Relaxed structures: TiN

In TiN, every Ti atom was replaced by V, In or Hf. Each began in the structure of TiN, and the atoms and the lattice relaxed within its symmetry.

HfN (Fm-3m), held on the lattice of TiN, relaxed in PBE (VASP):
{"group": "Fm-3m", "cell": {"a": 4.249}, "sites": [["Hf", "4a", 0, 0, 0], ["N", "4b", 0, 0, 0.5]]}
